Orthorhombic AuAgCu2 from first principles

The starting structure is a calculated one from the Alexandria database (agm003166225).

Structure relaxed by r2SCAN in our DFT code. Also run on that structure: the hybrid HSE06 (our DFT code). Relaxed separately: PBEsol (our DFT code) and the machine-learned potential PET-OMat-S.

Computing times, on virtual CPUs of a shared AMD EPYC server
Method | k-points | One run
r2SCAN (our DFT code) | 13×10×6 | 57 s on 1 CPU
r2SCAN (VASP) | 13×10×6 | not given
PBEsol (our DFT code) | 13×10×6 | 38 s on 1 CPU
mTASK (VASP) | 13×10×6 | not given
r2SCAN+SOC (our DFT code) | 13×10×6 | 88 s on 1 CPU
HSE06 (our DFT code) | 12×10×6 | 45 s on 6 CPUs
PET-OMat-S | n/a | under 1 s on 1 CPU
One run is the wall time to compute the 4-atom cell from scratch, at fixed geometry with those k-points, plus any analysis of its bands, orbitals and charges, which differs between methods.

The Fermi velocity is from interpolated bands, which at times puts it 10 to 20% too low. HSE06 tends to make a metal's bands too wide and its moments too large, so a GGA is often nearer to measurement. The density of states is a broadened average over interpolated bands, and can be 20% or more from the value at the Fermi level itself.

data_AuAgCu2
_symmetry_space_group_name_H-M 'Pmmm'
_symmetry_Int_Tables_number 47
_cell_length_a 2.78
_cell_length_b 3.672
_cell_length_c 5.669
_cell_angle_alpha 90
_cell_angle_beta 90
_cell_angle_gamma 90
loop_
_atom_site_label
_atom_site_fract_x
_atom_site_fract_y
_atom_site_fract_z
Cu1 0 0 0.2512
Ag1 0.5 0.5 0
Au1 0.5 0.5 0.5

Property | r2SCAN | HSE06 | PBEsol | PET-OMat-S
Formation energy (eV/atom) | 0.022 | n/a | 0.013 | 0.008
Volume per atom (Å³) | 14.47 | n/a | 14.13 | 14.85
Bulk modulus (GPa) | n/a | n/a | 154 | 123
Density of states at E_F (states/eV per atom) | 0.26 | 0.24 | 0.27 | n/a
Shear modulus (GPa) | n/a | n/a | 44 | 32
Debye temperature from elasticity (K) | n/a | n/a | 258 | 222
Highest phonon at Γ (cm⁻¹) | n/a | n/a | 208 | 192
Mean Fermi velocity (10⁵ m/s) | 10.8 | 12.3 | 10.2 | n/a

It has no band gap in r2SCAN. It has none in HSE06 either.

At 0 K, PBEsol finds no imaginary vibration at the zone centre, though PET-OMat-S finds it unstable, with imaginary vibration in a supercell of 64 atoms (down to 25i cm⁻¹). In r2SCAN it is unstable against its elements.